Relaxed structures: VW

The crystal structure of VW was changed from Cmmm to CsCl type, Fd-3m or P21/m. The composition was held, and the atoms and the lattice relaxed within each structure's symmetry.

VW (Cmmm), relaxed in SOGGA11 (VASP):
{"group": "Cmmm", "cell": {"a": 3.12, "b": 4.453, "c": 4.358}, "sites": [["V", "2a", 0, 0, 0], ["W", "2c", 0, 0.5, 0.5]]}

VW (Cmmm), relaxed in SCAN (VASP):
{"group": "Cmmm", "cell": {"a": 3.072, "b": 4.412, "c": 4.253}, "sites": [["V", "2a", 0, 0, 0], ["W", "2c", 0, 0.5, 0.5]]}

VW (Cmmm), relaxed in HISS (our DFT code):
{"group": "Cmmm", "cell": {"a": 3.06, "b": 4.521, "c": 4.173}, "sites": [["V", "2a", 0, 0, 0], ["W", "2c", 0, 0.5, 0.5]]}

VW (Pm-3m), relaxed in SOGGA11 (VASP):
{"group": "Pm-3m", "cell": {"a": 3.105}, "sites": [["V", "1a", 0, 0, 0], ["W", "1b", 0.5, 0.5, 0.5]]}

VW (Pm-3m), relaxed in SCAN (VASP):
{"group": "Pm-3m", "cell": {"a": 3.055}, "sites": [["V", "1a", 0, 0, 0], ["W", "1b", 0.5, 0.5, 0.5]]}

VW (Pm-3m), relaxed in HISS (our DFT code):
{"group": "Pm-3m", "cell": {"a": 3.048}, "sites": [["V", "1a", 0, 0, 0], ["W", "1b", 0.5, 0.5, 0.5]]}

VW (Fd-3m), relaxed in SOGGA11 (VASP):
{"group": "Fd-3m", "origin": 2, "cell": {"a": 6.232}, "sites": [["V", "8a", 0.125, 0.125, 0.125], ["W", "8b", 0.125, 0.125, 0.625]]}

VW (Fd-3m), relaxed in SCAN (VASP):
{"group": "Fd-3m", "origin": 2, "cell": {"a": 6.126}, "sites": [["V", "8a", 0.125, 0.125, 0.125], ["W", "8b", 0.125, 0.125, 0.625]]}

VW (Fd-3m), relaxed in HSE06 (our DFT code):
{"group": "Fd-3m", "origin": 2, "cell": {"a": 6.136}, "sites": [["V", "8a", 0.125, 0.125, 0.125], ["W", "8b", 0.125, 0.125, 0.625]]}

VW (Fd-3m), relaxed in HISS (our DFT code):
{"group": "Fd-3m", "origin": 2, "cell": {"a": 6.12}, "sites": [["V", "8a", 0.125, 0.125, 0.125], ["W", "8b", 0.125, 0.125, 0.625]]}

VW (P21/m), relaxed in r2SCAN (our DFT code):
{"group": "P2_1/m", "cell": {"a": 2.716, "b": 4.338, "c": 5.036, "beta": 100.71}, "sites": [["V", "2e", 0.1261, 0.25, 0.3785], ["W", "2e", 0.3765, 0.75, 0.1294]]}

VW (P21/m), relaxed in PBEsol (our DFT code):
{"group": "P2_1/m", "cell": {"a": 2.688, "b": 4.318, "c": 5.019, "beta": 100.58}, "sites": [["V", "2e", 0.125, 0.25, 0.3783], ["W", "2e", 0.376, 0.75, 0.1297]]}

VW (P21/m), relaxed in SOGGA11 (VASP):
{"group": "P2_1/m", "cell": {"a": 2.723, "b": 4.407, "c": 5.131, "beta": 100.52}, "sites": [["V", "2e", 0.1286, 0.25, 0.3783], ["W", "2e", 0.3802, 0.75, 0.1268]]}

VW (P21/m), relaxed in LDA (GPAW):
{"group": "P2_1/m", "cell": {"a": 2.662, "b": 4.286, "c": 4.985, "beta": 100.51}, "sites": [["V", "2e", 0.125, 0.25, 0.3784], ["W", "2e", 0.3761, 0.75, 0.1299]]}

VW (P21/m), relaxed in SCAN (VASP):
{"group": "P2_1/m", "cell": {"a": 2.707, "b": 4.312, "c": 5.019, "beta": 100.78}, "sites": [["V", "2e", 0.1299, 0.25, 0.378], ["W", "2e", 0.3779, 0.75, 0.1295]]}

VW (P21/m), relaxed in HSE06 (our DFT code):
{"group": "P2_1/m", "cell": {"a": 2.749, "b": 4.287, "c": 4.994, "beta": 101.02}, "sites": [["V", "2e", 0.1256, 0.25, 0.3793], ["W", "2e", 0.375, 0.75, 0.1304]]}

VW (P21/m), relaxed in HISS (our DFT code):
{"group": "P2_1/m", "cell": {"a": 2.793, "b": 4.233, "c": 4.962, "beta": 101.04}, "sites": [["V", "2e", 0.1233, 0.25, 0.3794], ["W", "2e", 0.3727, 0.75, 0.1307]]}
